Relaxed structures: Sr2MoCrO6

Biaxial strain was applied to Sr2MoCrO6 in the (001) plane. Positive strain is tensile. The atoms and the rest of the lattice relaxed, so that the only stress is the imposed one.

Sr2MoCrO6 (P4/mmm), -1% biaxial strain in the (001) plane, spin-polarized, not the ground state, relaxed in LDA (VASP):
{"group": "P4/mmm", "cell": {"a": 3.83, "c": 7.689}, "sites": [["Cr", "1a", 0, 0, 0], ["Mo", "1b", 0, 0, 0.5], ["O", "2e", 0, 0.5, 0.5], ["O", "2f", 0, 0.5, 0], ["O", "2g", 0, 0, 0.2469], ["Sr", "2h", 0.5, 0.5, 0.2281]]}

Sr2MoCrO6 (P4/mmm), +1% biaxial strain in the (001) plane, spin-polarized, not the ground state, relaxed in LDA (VASP):
{"group": "P4/mmm", "cell": {"a": 3.908, "c": 7.585}, "sites": [["Cr", "1a", 0, 0, 0], ["Mo", "1b", 0, 0, 0.5], ["O", "2e", 0, 0.5, 0.5], ["O", "2f", 0, 0.5, 0], ["O", "2g", 0, 0, 0.2478], ["Sr", "2h", 0.5, 0.5, 0.2287]]}

Sr2MoCrO6 (P4/mmm), +2% biaxial strain in the (001) plane, spin-polarized, not the ground state, relaxed in LDA (VASP):
{"group": "P4/mmm", "cell": {"a": 3.946, "c": 7.541}, "sites": [["Cr", "1a", 0, 0, 0], ["Mo", "1b", 0, 0, 0.5], ["O", "2e", 0, 0.5, 0.5], ["O", "2f", 0, 0.5, 0], ["O", "2g", 0, 0, 0.2481], ["Sr", "2h", 0.5, 0.5, 0.229]]}

Sr2MoCrO6 (P4/mmm), +2% biaxial strain in the (001) plane, other dimensions held, spin-polarized, not the ground state, relaxed in LDA (VASP):
{"group": "P4/mmm", "cell": {"a": 3.946, "c": 7.636}, "sites": [["Cr", "1a", 0, 0, 0], ["Mo", "1b", 0, 0, 0.5], ["O", "2e", 0, 0.5, 0.5], ["O", "2f", 0, 0.5, 0], ["O", "2g", 0, 0, 0.2485], ["Sr", "2h", 0.5, 0.5, 0.2278]]}
